Zr3V2CN4 (P3m1)

Zr3V2CN4 was modelled from Nb3V2CN4 (P3m1; itself made from NbN by substitution) by replacing Nb by Zr.

We optimised the atoms and lattice with plane-wave PBEsol in our DFT code, keeping the symmetry. For comparison we relaxed it with the hybrid HSE06 (our DFT code) and the machine-learned potential PET-OMat-S.

Computing times, on virtual CPUs of a shared AMD EPYC server
Method | k-points | One run
PBEsol (our DFT code) | 13×13×3 | 87 s on 1 CPU
r2SCAN (GPAW) | 13×13×3 | not given
HLE17 (VASP) | 13×13×3 | not given
HSE06 (our DFT code) | 12×12×3 | 1.7 min on 12 CPUs
PET-OMat-S | n/a | under 1 s on 1 CPU
PBEsol+DMFT (w2dynamics) | 16×16×4 | not given
One run is the wall time to compute the 10-atom cell from scratch, at fixed geometry with those k-points, plus any analysis of its bands, orbitals and charges, which differs between methods. DMFT's k-points and times are for primitive cells, which can have fewer atoms, and one run covers its bands and all the iterations of its loop.

The formation energy's elemental references include diamond-cubic C. HSE06 tends to make a metal's bands too wide and its moments too large, so a GGA is often nearer to measurement. The spins were started parallel, and another order may lie lower.

data_Zr3V2CN4
_symmetry_space_group_name_H-M 'P3m1'
_symmetry_Int_Tables_number 156
_cell_length_a 2.978
_cell_length_b 2.978
_cell_length_c 13.99
_cell_angle_alpha 90
_cell_angle_beta 90
_cell_angle_gamma 120
loop_
_atom_site_label
_atom_site_fract_x
_atom_site_fract_y
_atom_site_fract_z
C1 0.3333 0.6667 0.8218
N1 0.3333 0.6667 0.0033
N2 0.3333 0.6667 0.1814
N3 0.3333 0.6667 0.3936
N4 0.3333 0.6667 0.6027
V1 0.6667 0.3333 0.092
V2 0.6667 0.3333 0.9073
Zr1 0.6667 0.3333 0.2894
Zr2 0.6667 0.3333 0.499
Zr3 0.6667 0.3333 0.7094

At 0 K, PET-OMat-S finds no imaginary vibration in a supercell of 40 atoms.

Formation energy (eV/atom): PBEsol gives −1.063, PET-OMat-S gives −1.000
Spin moment per atom (μB): PBEsol gives 0.06, HSE06 gives 0.27
Volume per atom (Å³): PBEsol gives 10.74, PET-OMat-S gives 11.01
Bulk modulus (GPa): PET-OMat-S gives 242

It has no band gap in PBEsol, and the states at the Fermi level are mainly Zr d and V d. It has none in HSE06 either. Dynamical mean-field theory (PBEsol+DMFT in w2dynamics; U = 5.8 eV and J = 0.64 eV on V d; a static U of 6 eV on N p) describes the paramagnet at 600 K. Such results depend on U and J, and some true Mott insulators stay metals. The paramagnet is a Fermi liquid. It has a mass enhancement of 1.1 and no large unscreened d moment.